Crystal record: Na2ThAs2 (P-3m1)

Na2ThAs2 was built from Na2ThP2 (P-3m1) by replacing P by As.

How was it computed?
Structure relaxed by r2SCAN in our DFT code. Also run on that structure: the hybrid HSE06 (our DFT code). Relaxed separately: PBEsol (VASP) and PBEsol+D4+SOC (our DFT code).

Computing times, on virtual CPUs of a shared AMD EPYC server
Method | k-points | One run
r2SCAN (our DFT code) | 6×6×3 | 18 s on 1 CPU
PBEsol (VASP) | 6×6×3 | not given
PBEsol+D4+SOC (our DFT code) | 6×6×3 | 19 s on 1 CPU
mTASK (VASP) | 6×6×3 | not given
mBJ (VASP) | 6×6×3 | not given
HSE06 (our DFT code) | 4×4×2 | 29 s on 1 CPU
DD-r2SCANH (VASP) | 4×4×2 | not given
One run is the wall time to compute the 5-atom cell from scratch, at fixed geometry with those k-points, plus any analysis of its bands, orbitals and charges, which differs between methods. One run of DD-r2SCANH (VASP) leaves out the run for its permittivity.

What does the calculation predict?
Property | r2SCAN | HSE06 | PBEsol | PBEsol+D4+SOC
Band gap (eV) | 1.62 | 1.79 | 1.21 | 1.15
Formation energy (eV/atom) | −1.060 | n/a | −0.810 | −0.759
Volume per atom (Å³) | 26.38 | n/a | 25.86 | 25.33
Mean static permittivity | 19.9 | n/a | 21.9 | n/a
Bulk modulus (GPa) | n/a | n/a | 46 | 48
Harmonic-mean electron mass (m_e) | 0.629 | n/a | 0.518 | 0.527
Long-wavelength refractive index | 2.95 | n/a | 3.27 | n/a
Shear modulus (GPa) | n/a | n/a | 28 | 29
Debye temperature from elasticity (K) | n/a | n/a | 253 | 254
Highest TO phonon at Γ (cm⁻¹) | 199 | n/a | 199 | 203

In r2SCAN the gap is indirect; the valence edge is mainly As p. mBJ in the program VASP disagrees on the harmonic-mean electron mass, giving 0.895 m_e. mTASK in the program VASP disagrees on the band gap, giving 2.37 eV.

What is known of its stability?
At 0 K, r2SCAN finds no imaginary vibration at the zone centre.

Where are the atoms?
The crystal is trigonal (P-3m1). Its primitive cell in extended XYZ format, in Å:
5
Lattice="0 2.2446 -3.8878 0 2.2446 3.8878 7.5574 0 0" pbc="T T T"
Na 2.861 2.245 1.296
Na 4.697 2.245 -1.296
As 5.993 2.245 1.296
As 1.564 2.245 -1.296
Th 0 0 0

Th has 6 As at 3.03 Å.